Relaxed structures: NaSbO2

In NaSbO2, every Na atom was replaced by Li, Rb or Ag. Each began in the structure of NaSbO2, and the atoms and the lattice relaxed within its symmetry.

NaSbO2 (C2/c), relaxed in vdW-DF2 (VASP):
{"group": "C2/c", "cell": {"a": 7.598, "b": 7.631, "c": 5.81, "beta": 128.78}, "sites": [["Na", "4e", 0, 0.1252, 0.75], ["O", "8f", 0.2034, 0.4354, 0.7507], ["Sb", "4e", 0, 0.3915, 0.25]]}

NaSbO2 (C2/c), relaxed in r2SCAN+D4 (our DFT code):
{"group": "C2/c", "cell": {"a": 7.5, "b": 7.428, "c": 5.551, "beta": 128.7}, "sites": [["Na", "4e", 0, 0.1224, 0.75], ["O", "8f", 0.1997, 0.4417, 0.7466], ["Sb", "4e", 0, 0.3872, 0.25]]}

LiSbO2 (C2/c), relaxed in r2SCAN (our DFT code):
{"group": "C2/c", "cell": {"a": 6.963, "b": 9.184, "c": 5.261, "beta": 130.32}, "sites": [["Li", "4e", 0, 0.044, 0.75], ["O", "8f", 0.2306, 0.4676, 0.7606], ["Sb", "4e", 0, 0.3987, 0.25]]}

LiSbO2 (C2/c), relaxed in PBEsol (our DFT code):
{"group": "C2/c", "cell": {"a": 6.991, "b": 8.714, "c": 5.284, "beta": 130.49}, "sites": [["Li", "4e", 0, 0.0464, 0.75], ["O", "8f", 0.2319, 0.4651, 0.7622], ["Sb", "4e", 0, 0.3935, 0.25]]}

LiSbO2 (C2/c), relaxed in vdW-DF2 (VASP):
{"group": "C2/c", "cell": {"a": 7.08, "b": 9.384, "c": 5.41, "beta": 130.19}, "sites": [["Li", "4e", 0, 0.0423, 0.75], ["O", "8f", 0.234, 0.4655, 0.7662], ["Sb", "4e", 0, 0.3986, 0.25]]}

LiSbO2 (C2/c), relaxed in r2SCAN+D4 (our DFT code):
{"group": "C2/c", "cell": {"a": 6.958, "b": 8.744, "c": 5.256, "beta": 130.41}, "sites": [["Li", "4e", 0, 0.0464, 0.75], ["O", "8f", 0.2307, 0.4654, 0.762], ["Sb", "4e", 0, 0.3939, 0.25]]}

RbSbO2 (C2/c), relaxed in vdW-DF2 (VASP):
{"group": "C2/c", "cell": {"a": 8.181, "b": 8.895, "c": 5.879, "beta": 123.58}, "sites": [["O", "8f", 0.1766, 0.4471, 0.7129], ["Rb", "4e", 0, 0.138, 0.75], ["Sb", "4e", 0, 0.4098, 0.25]]}

AgSbO2 (C2/c), relaxed in PBEsol (our DFT code) (doubtful: two programs disagree under PBEsol):
{"group": "C2/c", "cell": {"a": 7.624, "b": 7.641, "c": 5.476, "beta": 122.86}, "sites": [["Ag", "4e", 0, 0.0687, 0.25], ["O", "8f", 0.1782, 0.4442, 0.5629], ["Sb", "4e", 0, 0.3829, 0.75]]}

AgSbO2 (C2/c), relaxed in vdW-DF2 (VASP):
{"group": "C2/c", "cell": {"a": 7.897, "b": 8.3, "c": 5.742, "beta": 123.35}, "sites": [["Ag", "4e", 0, 0.0751, 0.25], ["O", "8f", 0.1761, 0.4442, 0.5583], ["Sb", "4e", 0, 0.394, 0.75]]}

AgSbO2 (C2/c), relaxed in r2SCAN+D4 (our DFT code):
{"group": "C2/c", "cell": {"a": 7.923, "b": 7.304, "c": 5.443, "beta": 126.02}, "sites": [["Ag", "4e", 0, 0.0987, 0.25], ["O", "8f", 0.1769, 0.4402, 0.5762], ["Sb", "4e", 0, 0.3793, 0.75]]}

AgSbO2 (C2/c), held on the lattice of NaSbO2, relaxed in r2SCAN (our DFT code):
{"group": "C2/c", "cell": {"a": 7.512, "b": 7.595, "c": 5.547, "beta": 128.63}, "sites": [["Ag", "4e", 0, 0.1366, 0.75], ["O", "8f", 0.1965, 0.4428, 0.7474], ["Sb", "4e", 0, 0.3848, 0.25]]}

AgSbO2 (C2/c), held on the lattice of NaSbO2, relaxed in PBEsol (our DFT code):
{"group": "C2/c", "cell": {"a": 7.461, "b": 7.437, "c": 5.583, "beta": 128.48}, "sites": [["Ag", "4e", 0, 0.1367, 0.75], ["O", "8f", 0.1995, 0.4398, 0.749], ["Sb", "4e", 0, 0.3813, 0.25]]}

AgSbO2 (C2/c), held on the lattice of NaSbO2, relaxed in vdW-DF2 (VASP):
{"group": "C2/c", "cell": {"a": 7.599, "b": 7.63, "c": 5.812, "beta": 128.79}, "sites": [["Ag", "4e", 0, 0.1346, 0.75], ["O", "8f", 0.1989, 0.4379, 0.747], ["Sb", "4e", 0, 0.3854, 0.25]]}

AgSbO2 (C2/c), held on the lattice of NaSbO2, relaxed in r2SCAN+D4 (our DFT code):
{"group": "C2/c", "cell": {"a": 7.5, "b": 7.428, "c": 5.55, "beta": 128.7}, "sites": [["Ag", "4e", 0, 0.1364, 0.75], ["O", "8f", 0.1966, 0.4422, 0.7467], ["Sb", "4e", 0, 0.3819, 0.25]]}
